Relaxed structures: WO3

The amount of N in WO3 was varied, by putting it in place of one O atom (next to 1 W) in cells of 32 and 16 atoms. In each cell the atoms and the lattice relaxed.

WO3 (P4/ncc), relaxed in PBE (SIESTA):
{"group": "P4/ncc", "origin": 2, "cell": {"a": 5.298, "c": 8.0}, "sites": [["O", "4c", 0.25, 0.25, 0.4952], ["O", "8f", 0.0404, 0.5404, 0.25], ["W", "4c", 0.25, 0.25, 0.2163]]}

N substituting for O (next to 1 W) in WO3 (P4/ncc), 4.17% N, spin-polarized, relaxed in PBE (SIESTA) (doubtful: the cells may differ in a second way, such as a distortion that only some of them made, so their differences needn't come from the stated change):
{"group": "I4", "cell": {"a": 7.575, "c": 15.791}, "sites": [["N", "2a", 0, 0, 0.7501], ["O", "2a", 0, 0, 0.0051], ["O", "2a", 0, 0, 0.2536], ["O", "2a", 0, 0, 0.5016], ["O", "4b", 0, 0.5, 0.0023], ["O", "4b", 0, 0.5, 0.2524], ["O", "8c", 0.0329, 0.2508, 0.1292], ["O", "8c", 0.0337, 0.2504, 0.6276], ["O", "8c", 0.0337, 0.2504, 0.3785], ["O", "8c", 0.0345, 0.2509, 0.8778], ["W", "2a", 0, 0, 0.1174], ["W", "2a", 0, 0, 0.367], ["W", "2a", 0, 0, 0.6163], ["W", "2a", 0, 0, 0.8648], ["W", "4b", 0, 0.5, 0.1155], ["W", "4b", 0, 0.5, 0.3656]]}

N substituting for O (next to 1 W) in WO3 (P4/ncc), 8.33% N, spin-polarized, relaxed in PBEsol (VASP):
16
Lattice="5.3069 0 0 0 5.3069 0 0 0 7.855" pbc="T T T"
O 2.653 0 0.041
W 0 2.653 1.741
O 4.154 1.14 1.959
O 1.514 1.5 1.959
O 3.793 3.807 1.959
O 1.153 4.167 1.959
W 2.653 0 2.191
O 0 2.653 3.893
O 2.653 0 3.979
W 0 2.653 5.679
O 1.149 1.143 5.894
O 3.796 1.504 5.894
O 1.511 3.803 5.894
O 4.158 4.164 5.894
W 2.653 0 6.118
N 0 2.653 7.79

N substituting for O (next to 1 W) in WO3 (P4/ncc), 8.33% N, spin-polarized, relaxed in PBE (SIESTA):
16
Lattice="5.3391 0 0 0 5.3391 0 0 0 7.9782" pbc="T T T"
O 2.67 0 0.031
W 0 2.67 1.756
O 4.184 1.142 1.988
O 1.527 1.514 1.988
O 3.812 3.825 1.988
O 1.156 4.197 1.988
W 2.67 0 2.242
O 2.67 0 4.028
O 0 2.67 3.97
W 0 2.67 5.758
O 1.153 1.145 5.985
O 3.815 1.517 5.985
O 1.525 3.822 5.985
O 4.186 4.194 5.985
W 2.67 0 6.231
N 0 2.67 7.916
